Relaxed structures: SmB5C

Biaxial strain was applied to SmB5C in the (001) plane. Positive strain is tensile. The atoms and the rest of the lattice relaxed, so that the only stress is the imposed one.

SmB5C (P4mm), spin-polarized, relaxed in SCAN+rVV10 (VASP):
{"group": "P4mm", "cell": {"a": 4.134, "c": 3.905}, "sites": [["B", "1b", 0.5, 0.5, 0.8164], ["B", "4f", 0.1988, 0.5, 0.4985], ["C", "1b", 0.5, 0.5, 0.212], ["Sm", "1a", 0, 0, 0.9775]]}

SmB5C (P4mm), -0.5% biaxial strain in the (001) plane, spin-polarized, relaxed in PBEsol (VASP):
{"group": "P4mm", "cell": {"a": 4.107, "c": 3.898}, "sites": [["B", "1b", 0.5, 0.5, 0.8168], ["B", "4f", 0.1985, 0.5, 0.498], ["C", "1b", 0.5, 0.5, 0.2114], ["Sm", "1a", 0, 0, 0.98]]}

SmB5C (P4mm), +0.5% biaxial strain in the (001) plane, spin-polarized, relaxed in PBEsol (VASP):
{"group": "P4mm", "cell": {"a": 4.149, "c": 3.893}, "sites": [["B", "1b", 0.5, 0.5, 0.8169], ["B", "4f", 0.1988, 0.5, 0.4981], ["C", "1b", 0.5, 0.5, 0.2122], ["Sm", "1a", 0, 0, 0.9785]]}

SmB5C (P4mm), +0.5% biaxial strain in the (001) plane, spin-polarized, relaxed in SCAN+rVV10 (VASP):
{"group": "P4mm", "cell": {"a": 4.155, "c": 3.902}, "sites": [["B", "1b", 0.5, 0.5, 0.8165], ["B", "4f", 0.199, 0.5, 0.4986], ["C", "1b", 0.5, 0.5, 0.2123], ["Sm", "1a", 0, 0, 0.9768]]}

SmB5C (P4mm), +1% biaxial strain in the (001) plane, spin-polarized, relaxed in PBEsol (VASP):
{"group": "P4mm", "cell": {"a": 4.169, "c": 3.89}, "sites": [["B", "1b", 0.5, 0.5, 0.8169], ["B", "4f", 0.1989, 0.5, 0.4982], ["C", "1b", 0.5, 0.5, 0.2126], ["Sm", "1a", 0, 0, 0.9777]]}

SmB5C (P4mm), +1% biaxial strain in the (001) plane, other dimensions held, spin-polarized, relaxed in PBEsol (VASP):
{"group": "P4mm", "cell": {"a": 4.169, "c": 3.896}, "sites": [["B", "1b", 0.5, 0.5, 0.817], ["B", "4f", 0.1989, 0.5, 0.4982], ["C", "1b", 0.5, 0.5, 0.2126], ["Sm", "1a", 0, 0, 0.9776]]}
